CdPb3S2Te2 (Cmm2)

CdPb3S2Te2 was built from CdZn3S2Te2 (Cmm2; itself made from CdZn3S4 by substitution) by replacing Zn by Pb.

r2SCAN: meta-GGA DFT (VASP), gave the structure
PBEsol: plane-wave DFT (Quantum ESPRESSO), relaxed for itself
SevenNet-0: machine-learned potential, relaxed for itself
TASK: meta-GGA DFT (GPAW), at the r2SCAN geometry

Computing times, on virtual CPUs of a shared server
Method | k-points | One run
r2SCAN (VASP) | 4×4×4 | not given
r2SCAN (GPAW) | 4×4×4 | 94 s on 8 CPUs
PBEsol (Quantum ESPRESSO) | 4×4×4 | not given
TASK (GPAW) | 4×4×4 | 5 min on 6 CPUs
SevenNet-0 | n/a | under 1 s on 1 CPU
One run is the wall time to compute the 8-atom cell from scratch, at fixed geometry with those k-points, plus any analysis of its bands, orbitals and charges, which differs between methods.

The cell's proportions changed by 104% as it relaxed. A machine-learned potential finds that this structure, once disturbed, distorts and gains at least 34 meV per atom. Spin-orbit coupling is left out of the properties listed below, though the crystal holds Pb and Te. The formation energy's elemental references include the S8 molecule.

The crystal is orthorhombic (Cmm2). Its primitive cell in POSCAR format:
CdPb3S2Te2
1.0
0 4.2919 6.3431
0 4.2919 -6.3431
-4.3642 0 0
S Pb Cd Te
2 3 1 2
Direct
0.7422 0.2578 0.1492
0.2578 0.7422 0.1492
0 0.5 0.5793
0.5 0.5 0.1329
0.5 0 0.5793
0 0 0.1349
0.229 0.229 0.6376
0.771 0.771 0.6376

Cd has 2 S at 3.27 and 4 Te at 2.93 to 2.95 Å.

Property | Method and value
Band gap (eV) | r2SCAN gives 0.00, PBEsol gives 0.00, TASK gives 0.30
Formation energy (eV/atom) | r2SCAN gives −0.509, PBEsol gives −0.379, SevenNet-0 gives −0.430
Volume per atom (Å³) | r2SCAN gives 29.70, PBEsol gives 28.29, SevenNet-0 gives 30.52

It has no band gap in r2SCAN.

At 0 K, SevenNet-0 finds it unstable, with imaginary vibration at the zone centre (down to 82i cm⁻¹).